Relaxed structures: BaFeNiAl9

One point defect at a time was put into BaFeNiAl9: Fe-on-Al antisite (next to 8 Al and 2 Fe); Al interstitial; Ni interstitial. The perfect cell has 24 atoms. Its lattice was held, and the atoms relaxed.

A neutral Fe-on-Al antisite (next to 8 Al and 2 Fe) in BaFeNiAl9 (P-6m2), 24-atom cell, spin-polarized, relaxed in PBEsol (VASP):
{"group": "Amm2", "cell": {"a": 7.877, "b": 7.894, "c": 13.672}, "sites": [["Al", "2a", 0, 0, 0.2118], ["Al", "2b", 0.5, 0, 0.2135], ["Al", "2b", 0.5, 0, 0.7823], ["Al", "4c", 0.2508, 0, 0.5], ["Al", "4d", 0, 0.1769, 0.6093], ["Al", "4d", 0, 0.1846, 0.3919], ["Al", "4e", 0.5, 0.1758, 0.6089], ["Al", "4e", 0.5, 0.1792, 0.3921], ["Al", "8f", 0.2426, 0.243, 0.7544], ["Ba", "4c", 0.2491, 0, 0.0003], ["Fe", "2a", 0, 0, 0.7724], ["Fe", "4c", 0.2466, 0, 0.6663], ["Ni", "4c", 0.2494, 0, 0.3324]]}

A neutral Al interstitial in BaFeNiAl9 (P-6m2), 24-atom cell, relaxed in PBEsol (VASP):
25
Lattice="0 0 7.8773 7.8936 0 0 3.9468 6.8361 0" pbc="T T T"
Al 5.24 1.418 1.82
Al 7.888 3.001 1.804
Al 3.791 3.928 1.82
Al 6.487 5.429 1.804
Al 2.445 1.477 1.912
Al 9.202 5.378 1.889
Al 3.861 0.006 3.86
Ni 3.987 2.368 3.86
Al 6.466 2.452 3.86
Al 9.773 3.439 3.86
Al 5.299 4.473 3.86
Fe 7.714 4.519 3.86
Ba 11.675 6.806 3.86
Al 2.445 1.477 5.808
Al 9.202 5.378 5.831
Al 5.24 1.418 5.9
Al 7.888 3.001 5.916
Al 3.791 3.928 5.9
Al 6.487 5.429 5.916
Al 3.878 0.008 7.799
Ba 7.816 0.021 7.799
Ni 3.866 2.297 7.799
Al 5.845 3.44 7.799
Al 9.782 3.453 7.799
Fe 7.805 4.572 7.799

A neutral Ni interstitial in BaFeNiAl9 (P-6m2), 24-atom cell, relaxed in PBEsol (VASP):
25
Lattice="0 0 7.8773 7.8936 0 0 3.9468 6.8361 0" pbc="T T T"
Ba 7.705 0.118 0.027
Ni 3.935 2.226 0.027
Al 6.224 2.82 0.027
Al 9.883 3.486 0.027
Fe 7.848 4.489 0.027
Ni 5.074 4.718 0.027
Al 7.725 6.774 0.027
Al 2.458 1.471 1.998
Al 3.916 3.875 1.974
Al 6.455 5.262 1.961
Al 9.181 5.359 2.008
Al 5.271 1.349 2.069
Al 7.935 2.931 2.066
Ni 3.892 2.26 3.965
Al 5.887 3.352 3.965
Al 9.871 3.535 3.965
Fe 7.802 4.523 3.965
Ba 3.928 6.767 3.965
Al 7.693 6.787 3.965
Al 5.271 1.349 5.862
Al 2.458 1.471 5.932
Al 7.935 2.931 5.865
Al 9.181 5.359 5.922
Al 3.916 3.875 5.957
Al 6.455 5.262 5.97
